Ti5Pt3Si8 (Pm)

The starting structure is that of TiSi (Pnma), with 3/8 of the Ti replaced by Pt in one ordered arrangement.

r2SCAN: meta-GGA DFT (VASP), gave the structure
PBEsol: plane-wave DFT (VASP), relaxed for itself
PET-OMAD-S: machine-learned potential, relaxed for itself
LDA: all-electron DFT (FLEUR), at the r2SCAN geometry

Computing times, on virtual CPUs of a shared Intel Xeon server
Method | k-points | One run
r2SCAN (VASP) | 5×8×3 | not given
r2SCAN (GPAW) | 5×8×3 | 9.4 min on 8 CPUs
PBEsol (VASP) | 5×8×3 | not given
LDA (FLEUR) | 5×8×3 | not given
LAK (VASP) | 5×8×3 | not given
PET-OMAD-S | n/a | under 1 s on 1 CPU
One run is the wall time to compute the 16-atom cell from scratch, at fixed geometry with those k-points, plus any analysis of its bands, orbitals and charges, which differs between methods.

The density of states is a broadened average over interpolated bands, and can be 20% or more from the value at the Fermi level itself.

The crystal is monoclinic (Pm). Its primitive cell in extended XYZ format, in Å:
16
Lattice="6.1461 0 0.0864 0 3.7758 0 0.1334 0 10.1464" pbc="T T T"
Si 3.961 0 4.162
Si 2.494 1.888 0.752
Si 5.524 1.888 2.022
Si 0.587 0 3.291
Si 3.153 0 9.51
Si 3.325 1.888 5.915
Si 5.811 1.888 6.908
Si 0.219 0 8.26
Ti 2.359 1.888 3.337
Ti 0.687 0 0.654
Ti 1.909 1.888 8.298
Ti 5.023 1.888 9.567
Ti 1.563 0 5.727
Pt 3.951 0 1.593
Pt 5.62 1.888 4.489
Pt 4.047 0 7.377

Property | r2SCAN | PBEsol | PET-OMAD-S | LDA
Formation energy (eV/atom) | −0.602 | −0.671 | −0.680 | n/a
Volume per atom (Å³) | 14.71 | 14.51 | 14.35 | n/a
Bulk modulus (GPa) | n/a | n/a | 142 | n/a
Density of states within 0.4 eV of E_F (states/eV per atom) | 0.48 | 0.51 | n/a | 0.54

It has no band gap in r2SCAN, and the states at the Fermi level are mainly Ti d.

At 0 K, PET-OMAD-S finds no imaginary vibration in a supercell of 64 atoms.